Ti2W2S5Se3 (Cm)

This crystal was modelled from Ti2Mo2S5Se3 (Cm; itself made from MoS2 by substitution) by replacing Mo by W.

We optimised the atoms and lattice with plane-wave r2SCAN+D3(BJ) in VASP, keeping the symmetry. We then ran GAM (VASP) on the result. For comparison we relaxed it with rev-vdW-DF2 (Quantum ESPRESSO).

Computing times, on virtual CPUs of a shared Intel Xeon server
Method | k-points | One run
r2SCAN+D3(BJ) (VASP) | 9×5×9 | not given
r2SCAN+D3(BJ) (GPAW) | 9×5×9 | 44 min on 8 CPUs
rev-vdW-DF2 (Quantum ESPRESSO) | 9×5×9 | not given
GAM (VASP) | 9×5×9 | not given
One run is the wall time to compute the 12-atom cell from scratch, at fixed geometry with those k-points, plus any analysis of its bands, orbitals and charges, which differs between methods.

The formation energy's elemental references include the S8 molecule. GAM is a nonseparable gradient functional of the Minnesota family, made for molecules, including those with transition metals. The density of states is a broadened average over interpolated bands, and can be 20% or more from the value at the Fermi level itself.

Monoclinic, Cm (No. 8), with a = 24.642 Å, b = 3.272 Å, c = 5.761 Å, β = 93.8°
S 2a (0.4372, 0, 0.817), 2a (0.8124, 0, 0.601), 2a (0.6865, 0, 0.565), 2a (0.9348, 0, 0.315), 2a (0.1905, 0, 0.068)
Ti 2a (0.2493, 0, 0.730), 2a (0.4959, 0, 0.482)
Se 2a (0.5634, 0, 0.854), 2a (0.0665, 0, 0.352), 2a (0.3163, 0, 0.106)
W 2a (0.9960, 0, 0.010), 2a (0.7492, 0, 0.265)

Method | Formation energy (eV/atom) | Volume per atom (Å³) | Density of states within 0.4 eV of E_F (states/eV per atom)
r2SCAN+D3(BJ) | −1.018 | 19.31 | 0.47
rev-vdW-DF2 | −0.962 | 19.26 | 0.56
GAM | n/a | n/a | 0.54

It has no band gap in r2SCAN+D3(BJ), and the states at the Fermi level are mainly W d and Ti d.